Cubic PtPbSi from first principles

This crystal was derived from PtCdSi (F-43m; itself made from AuAl2 by substitution) by replacing Cd by Pb.

Method
VASP relaxed the cell in r2SCAN, with PBE PAW potentials (Si, Pt, Pb_d), a 520 eV cutoff, Gaussian smearing of 0.1 eV. That geometry also served for rVV10 (Quantum ESPRESSO). A copy was also relaxed with PBEsol (VASP) and the machine-learned potential SevenNet-l3i5.

Computing times, on virtual CPUs of a shared AMD EPYC server
Method | k-points | One run
r2SCAN (VASP) | 10×10×10 | not given
r2SCAN (GPAW) | 10×10×10 | 1.7 min on 2 CPUs
PBEsol (VASP) | 10×10×10 | not given
rVV10 (Quantum ESPRESSO) | 10×10×10 | not given
SCAN (GPAW) | 10×10×10 | 3.2 min on 2 CPUs
SevenNet-l3i5 | n/a | under 1 s on 1 CPU
One run is the wall time to compute the 3-atom cell from scratch, at fixed geometry with those k-points, plus any analysis of its bands, orbitals and charges, which differs between methods.

A machine-learned potential finds that this structure, once disturbed, distorts and gains at least 195 meV per atom. The Fermi velocity is from interpolated bands, which at times puts it 10 to 20% too low. The density of states is a broadened average over interpolated bands, and can be 20% or more from the value at the Fermi level itself.

Structure
The crystal is cubic, F-43m (No. 216), with a = 6.332 Å. Its sites are Si 4c (1/4, 1/4, 1/4); Pb 4d (1/4, 1/4, 3/4); Pt 4a (0, 0, 0).

Properties
Property | Method and value
Formation energy (eV/atom) | r2SCAN gives −0.035, PBEsol gives −0.059, SevenNet-l3i5 gives −0.071
Volume per atom (Å³) | r2SCAN gives 21.15, PBEsol gives 20.78, SevenNet-l3i5 gives 21.88
Density of states at E_F (states/eV per atom) | r2SCAN gives 0.38, PBEsol gives 0.41, rVV10 gives 0.43
Highest phonon at Γ (cm⁻¹) | PBEsol gives 176, SevenNet-l3i5 gives 132
Mean Fermi velocity (10⁵ m/s) | r2SCAN gives 8.7, PBEsol gives 8.1, rVV10 gives 8.0

It has no band gap in r2SCAN.

Stability
At 0 K, PBEsol finds no imaginary vibration at the zone centre, though SevenNet-l3i5 finds it unstable against strain.